Relaxed structures: KNaTl2O2

Films of KNaTl2O2 with (010) faces were cut to different thicknesses. Each has the bulk's composition, and bare surfaces. Indices refer to the conventional cell of the ordered crystal (Cm). The in-plane lattice was held at the bulk's, and all atoms relaxed.

KNaTl2O2 (Cm), relaxed in r2SCAN+D3(BJ)-ATM:
{"group": "Cm", "cell": {"a": 12.582, "b": 3.538, "c": 6.016, "beta": 106.09}, "sites": [["K", "2a", 0.4974, 0.5, 0.0091], ["Na", "2a", 0.2161, 0.5, 0.2948], ["O", "2a", 0.1264, 0.5, 0.8927], ["O", "2a", 0.1317, 0, 0.4377], ["Tl", "2a", 0.0101, 0.5, 0.5129], ["Tl", "2a", 0.2438, 0, 0.822]]}

The (010) surface of KNaTl2O2 (Cm), 3.5 Å film, relaxed in HSE06:
12
Lattice="12.6521 0.0416 0 -1.2249 5.9736 0 0 0 14.7698" pbc="T T F"
K 5.499 3.401 4.963
Tl 3.272 0.145 5.137
O 3.727 4.828 5.826
O 4.463 1.645 6.396
Tl 6.175 0.384 6.902
Na 2.892 3.095 6.853
Na 9.83 0.129 7.917
Tl 11.889 3.391 7.868
O 10.177 4.653 8.373
O 10.665 1.862 8.944
Tl 8.986 3.153 9.633
K 12.438 0.436 9.807

The (010) surface of KNaTl2O2 (Cm), 3.5 Å film, relaxed in PBEsol:
12
Lattice="12.2978 -0.0001 0 -1.21 5.9281 0 0 0 14.7698" pbc="T T F"
K 5.414 3.338 5.204
Tl 3.05 0.132 5.49
O 3.614 4.766 5.937
O 4.349 1.633 6.662
Tl 6.095 0.357 6.981
Na 2.734 3.075 7.019
Na 9.488 0.111 7.751
Tl -0.659 3.321 7.789
O 9.893 4.597 8.108
O 10.367 1.802 8.833
Tl 8.594 3.096 9.28
K 12.168 0.374 9.566

The (010) surface of KNaTl2O2 (Cm), 3.5 Å film, relaxed in r2SCAN:
12
Lattice="12.5551 0.0245 0 -1.2234 5.9222 0 0 0 14.7698" pbc="T T F"
K 5.541 3.351 5.186
Tl 3.192 0.174 5.34
O 3.684 4.773 5.886
O 4.428 1.629 6.638
Na 2.8 3.067 6.932
Tl 6.166 0.349 6.989
Na 9.689 0.118 7.838
Tl 11.832 3.322 7.781
O 10.094 4.603 8.132
O 10.573 1.824 8.884
Tl 8.858 3.148 9.43
K 12.43 0.402 9.583

The (010) surface of KNaTl2O2 (Cm), 3.5 Å film, relaxed in r2SCAN+D3(BJ)-ATM:
12
Lattice="12.3748 -0.0157 0 -1.2249 5.885 0 0 0 14.7698" pbc="T T F"
K 5.486 3.305 5.242
Tl 3.112 0.163 5.403
O 3.621 4.731 5.901
O 4.357 1.603 6.715
Tl 6.098 0.326 7.032
Na 2.725 3.041 6.967
Tl 11.673 3.261 7.737
Na 9.525 0.091 7.803
O 9.932 4.537 8.055
O 10.421 1.78 8.869
Tl 8.687 3.098 9.367
K 12.285 0.354 9.527

The (010) surface of KNaTl2O2 (Cm), 5.3 Å film, relaxed in HSE06:
18
Lattice="12.6521 0.0416 0 -1.2249 5.9736 0 0 0 16.5396" pbc="T T F"
K 5.749 2.952 6.236
Tl 11.309 3.332 6.216
Tl 3.581 0.077 6.457
O 4.105 4.772 6.689
O 9.772 4.787 6.664
Na 9.672 0.532 6.766
K 12.475 0.395 8.27
O 4.56 1.386 8.27
O 10.478 2.101 8.27
Na 3.386 3.299 8.27
Tl 8.62 3.591 8.27
Tl 5.29 5.964 8.27
Na 9.672 0.532 9.773
O 4.105 4.772 9.851
O 9.772 4.787 9.875
Tl 3.581 0.077 10.082
K 5.749 2.952 10.303
Tl 11.309 3.332 10.324

The (010) surface of KNaTl2O2 (Cm), 5.3 Å film, relaxed in PBEsol:
18
Lattice="12.2978 -0.0001 0 -1.21 5.9281 0 0 0 16.5396" pbc="T T F"
K 5.552 2.848 6.266
Tl 11.141 3.326 6.31
Tl 3.365 0.018 6.512
Na 9.393 0.533 6.748
O 3.947 4.695 6.677
O 9.512 4.738 6.655
K 12.191 0.375 8.27
O 4.383 1.37 8.27
O 10.243 2.059 8.27
Na 3.16 3.248 8.27
Tl 8.362 3.549 8.27
Tl 5.135 5.877 8.27
Na 9.393 0.533 9.792
O 3.947 4.695 9.863
O 9.512 4.738 9.885
Tl 3.365 0.018 10.027
Tl 11.141 3.326 10.229
K 5.552 2.848 10.273

The (010) surface of KNaTl2O2 (Cm), 5.3 Å film, relaxed in r2SCAN:
18
Lattice="12.5551 0.0245 0 -1.2234 5.9222 0 0 0 16.5396" pbc="T T F"
K 5.678 2.891 6.248
Tl 11.316 3.298 6.285
Tl 3.482 0.076 6.501
O 4.027 4.722 6.683
O 9.72 4.732 6.661
Na 9.605 0.52 6.751
K 12.429 0.388 8.27
O 4.526 1.403 8.27
O 10.417 2.052 8.27
Na 3.28 3.264 8.27
Tl 8.546 3.544 8.27
Tl 5.244 5.895 8.27
Na 9.605 0.52 9.789
O 4.027 4.722 9.856
O 9.72 4.732 9.879
Tl 3.482 0.076 10.038
K 5.678 2.891 10.292
Tl 11.316 3.298 10.254

The (010) surface of KNaTl2O2 (Cm), 5.3 Å film, relaxed in r2SCAN+D3(BJ)-ATM:
18
Lattice="12.3748 -0.0157 0 -1.2249 5.885 0 0 0 16.5396" pbc="T T F"
K 5.578 2.834 6.245
Tl 11.209 3.269 6.301
Tl 3.38 0.041 6.498
O 3.932 4.664 6.68
O 9.586 4.677 6.655
Na 9.469 0.499 6.751
K 12.291 0.37 8.27
O 4.417 1.361 8.27
O 10.29 2.019 8.27
Na 3.176 3.216 8.27
Tl 8.417 3.496 8.27
Tl 5.144 5.833 8.27
Na 9.469 0.499 9.788
O 3.932 4.664 9.86
O 9.586 4.677 9.885
Tl 3.38 0.041 10.041
Tl 11.209 3.269 10.239
K 5.578 2.834 10.294

The (010) surface of KNaTl2O2 (Cm), 7.1 Å film, relaxed in HSE06:
24
Lattice="12.6521 0.0416 0 -1.2249 5.9736 0 0 0 18.3093" pbc="T T F"
Tl 4.859 0.42 6.208
Tl 10.16 2.779 6.172
K 6.519 3.299 6.434
O 8.857 4.31 7.084
O 5.272 5.299 7.297
Na 8.748 0.071 7.508
K 12.053 0.11 7.486
Na 3.747 3.645 8.073
O 4.819 1.683 8.172
O 10.071 1.765 8.347
Tl -0.632 3.273 8.942
Tl 2.889 0.424 9.064
Tl 8.603 3.432 9.245
Tl 6.306 0.307 9.368
O 3.132 4.731 9.963
O 10.533 4.691 10.137
Na 10.685 0.679 10.237
Na 1.809 3.037 10.802
K 5.114 3.076 10.824
O -0.442 2.291 11.012
O 3.144 1.302 11.226
K 0.805 0.291 11.875
Tl 10.573 3.428 12.102
Tl 3.221 5.745 12.138

The (010) surface of KNaTl2O2 (Cm), 7.1 Å film, relaxed in PBEsol:
24
Lattice="12.2978 -0.0001 0 -1.21 5.9281 0 0 0 18.3093" pbc="T T F"
Tl 10.011 2.763 6.122
Tl 4.534 0.397 6.321
K 6.28 3.184 6.476
O 8.607 4.249 6.999
Na 8.499 0.076 7.346
O 5.058 5.223 7.264
K 11.791 0.052 7.547
Na 3.503 3.598 8.1
O 4.71 1.713 8.274
O 9.832 1.711 8.269
Tl -0.531 3.213 8.941
Tl 8.358 3.385 9.149
Tl 2.814 0.421 9.16
Tl 6.223 0.249 9.368
O 3.078 4.676 10.04
O 10.254 4.677 10.035
Na 10.257 0.634 10.21
K 5.038 3.016 10.762
O 11.812 2.259 11.046
Na 1.745 3.04 10.964
O 3.063 1.285 11.311
K 0.736 0.22 11.833
Tl 10.078 3.361 11.988
Tl 3.257 5.727 12.187

The (010) surface of KNaTl2O2 (Cm), 7.1 Å film, relaxed in r2SCAN:
24
Lattice="12.5551 0.0245 0 -1.2234 5.9222 0 0 0 18.3093" pbc="T T F"
Tl 10.104 2.731 6.154
Tl 4.746 0.407 6.263
K 6.461 3.211 6.464
O 8.792 4.272 7.059
O 5.217 5.241 7.289
Na 8.671 0.073 7.468
K 11.991 0.088 7.525
Na 3.66 3.609 8.061
O 4.812 1.701 8.226
O 10.002 1.737 8.342
Tl -0.59 3.226 8.921
Tl 2.867 0.44 9.087
Tl 8.532 3.414 9.222
Tl 6.299 0.277 9.388
O 3.113 4.686 9.968
O 10.478 4.675 10.083
Na 10.549 0.661 10.248
Na 1.782 3.022 10.841
K 5.102 3.037 10.784
O -0.449 2.267 11.02
O 3.126 1.299 11.25
K 0.795 0.238 11.845
Tl 10.412 3.38 12.047
Tl 3.215 5.679 12.155

The (010) surface of KNaTl2O2 (Cm), 7.1 Å film, relaxed in r2SCAN+D3(BJ)-ATM:
24
Lattice="12.3748 -0.0157 0 -1.2249 5.885 0 0 0 18.3093" pbc="T T F"
Tl 10.006 2.693 6.115
Tl 4.594 0.373 6.302
K 6.33 3.15 6.443
O 8.665 4.216 7.003
O 5.101 5.186 7.274
Na 8.55 0.052 7.399
K 11.867 0.059 7.517
Na 3.558 3.564 8.096
O 4.739 1.678 8.259
O 9.871 1.699 8.298
Tl -0.547 3.205 8.929
Tl 2.813 0.429 9.147
Tl 8.388 3.364 9.162
Tl 6.253 0.255 9.381
O 3.071 4.649 10.012
O 10.314 4.613 10.051
Na 10.358 0.614 10.213
K 5.067 3.01 10.792
Na 1.751 3.002 10.911
O 11.901 2.236 11.036
O 3.09 1.281 11.306
K 0.755 0.216 11.866
Tl 10.169 3.308 12.007
Tl 3.206 5.644 12.195
